Relaxed structures: Pb3SnSe4

In Pb3SnSe4, every Se atom was replaced by S or Te. Each began in the structure of Pb3SnSe4, and the atoms and the lattice relaxed within its symmetry.

Pb3SnS4 (P4/mmm), held on the lattice of Pb3SnSe4, relaxed in PBE (VASP):
{"group": "P4/mmm", "cell": {"a": 4.363, "c": 12.391}, "sites": [["Pb", "1c", 0.5, 0.5, 0], ["Pb", "2g", 0, 0, 0.2532], ["S", "1a", 0, 0, 0], ["S", "1b", 0, 0, 0.5], ["S", "2h", 0.5, 0.5, 0.2549], ["Sn", "1d", 0.5, 0.5, 0.5]]}
